Trigonal WAl2RuN4 from first principles

WAl2RuN4 was derived from WMo2RuN4 (P3m1; itself made from MoN by substitution) by replacing Mo by Al.

Method
Structure relaxed by PBEsol in the program VASP. Relaxed separately: the machine-learned potential PET-OMat-S.

Computing times, on virtual CPUs of a shared server
Method | k-points | Work | Runs | Total CPU time
PBEsol (VASP) | 16×16×4 | 6 cells of 8 atoms, relaxed | 49 | 4.1 h
PET-OMat-S | n/a | 6 cells of 8 atoms, relaxed, some with phonons | 200 | 0.7 min
This crystal was computed as one of a series. A total includes any relaxation, mostly from another method's geometry, and further runs for band edges, spin states, other properties or references, whose cells and meshes can differ.

A machine-learned potential finds that this structure, once disturbed, distorts and gains at least 235 meV per atom. The density of states is a broadened average over interpolated bands, and can be 20% or more from the value at the Fermi level itself. A review of the runs doubts the density of states, as the average over energy may be far from the value at the Fermi level itself, and can even change the other way.

Structure
The crystal is trigonal (P3m1). Its primitive cell in extended XYZ format, in Å:
8
Lattice="2.848 0 0 -1.424 2.4665 0 0 0 10.8288" pbc="T T T"
N 0 1.644 3.792
N 1.424 0.822 6.634
N 1.424 0.822 9.663
N 0 1.644 1.208
Al 0 0 2.642
Al 0 0 0.135
Ru 0 0 8.468
W 0 0 5.358

Properties
Method | Formation energy (eV/atom) | Volume per atom (Å³) | Density of states at E_F (states/eV per atom)
PBEsol | −0.336 | 9.51 | 0.58
PET-OMat-S | −0.268 | 9.84 | n/a

It has no band gap in PBEsol, and the states at the Fermi level are mainly Ru d and W d. Local-orbital PBEsol in the program SIESTA disagrees on the formation energy, giving −0.530 eV/atom.

Stability
At 0 K, PET-OMat-S finds it unstable, with imaginary vibration at the zone centre (down to 122i cm⁻¹).